Relaxed structures: Co5Ir

In Co5Ir, every Co atom was replaced by Cr, Ni, Cu or Ru. Each began in the structure of Co5Ir, and the atoms and the lattice relaxed within its symmetry.

Co5Ir (P4/mmm), spin-polarized, relaxed in r2SCAN (VASP):
{"group": "P4/mmm", "cell": {"a": 2.588, "c": 10.386}, "sites": [["Co", "1a", 0, 0, 0], ["Co", "2g", 0, 0, 0.3194], ["Co", "2h", 0.5, 0.5, 0.1591], ["Ir", "1d", 0.5, 0.5, 0.5]]}

Ni5Ir (P4/mmm), spin-polarized, relaxed in r2SCAN (VASP):
{"group": "P4/mmm", "cell": {"a": 2.562, "c": 10.383}, "sites": [["Ir", "1d", 0.5, 0.5, 0.5], ["Ni", "1a", 0, 0, 0], ["Ni", "2g", 0, 0, 0.3214], ["Ni", "2h", 0.5, 0.5, 0.1586]]}

Ni5Ir (P4/mmm), spin-polarized, relaxed in PBEsol (VASP):
{"group": "P4/mmm", "cell": {"a": 2.554, "c": 10.241}, "sites": [["Ir", "1d", 0.5, 0.5, 0.5], ["Ni", "1a", 0, 0, 0], ["Ni", "2g", 0, 0, 0.3228], ["Ni", "2h", 0.5, 0.5, 0.1592]]}

Cu5Ir (P4/mmm), relaxed in PBEsol (VASP):
{"group": "P4/mmm", "cell": {"a": 2.603, "c": 10.563}, "sites": [["Cu", "1a", 0, 0, 0], ["Cu", "2g", 0, 0, 0.3226], ["Cu", "2h", 0.5, 0.5, 0.1605], ["Ir", "1d", 0.5, 0.5, 0.5]]}

Ru5Ir (P4/mmm), relaxed in r2SCAN (VASP):
{"group": "P4/mmm", "cell": {"a": 2.686, "c": 11.411}, "sites": [["Ir", "1d", 0.5, 0.5, 0.5], ["Ru", "1a", 0, 0, 0], ["Ru", "2g", 0, 0, 0.331], ["Ru", "2h", 0.5, 0.5, 0.1663]]}

Ru5Ir (P4/mmm), relaxed in PBEsol (VASP):
{"group": "P4/mmm", "cell": {"a": 2.671, "c": 11.344}, "sites": [["Ir", "1d", 0.5, 0.5, 0.5], ["Ru", "1a", 0, 0, 0], ["Ru", "2g", 0, 0, 0.3309], ["Ru", "2h", 0.5, 0.5, 0.1663]]}

Cr5Ir (P4/mmm), held on the lattice of Co5Ir, relaxed in r2SCAN (VASP):
{"group": "P4/mmm", "cell": {"a": 2.588, "c": 10.387}, "sites": [["Cr", "1a", 0, 0, 0], ["Cr", "2g", 0, 0, 0.317], ["Cr", "2h", 0.5, 0.5, 0.1469], ["Ir", "1d", 0.5, 0.5, 0.5]]}

Cr5Ir (P4/mmm), held on the lattice of Co5Ir, relaxed in PBEsol (VASP):
{"group": "P4/mmm", "cell": {"a": 2.55, "c": 10.23}, "sites": [["Cr", "1a", 0, 0, 0], ["Cr", "2g", 0, 0, 0.3171], ["Cr", "2h", 0.5, 0.5, 0.1484], ["Ir", "1d", 0.5, 0.5, 0.5]]}
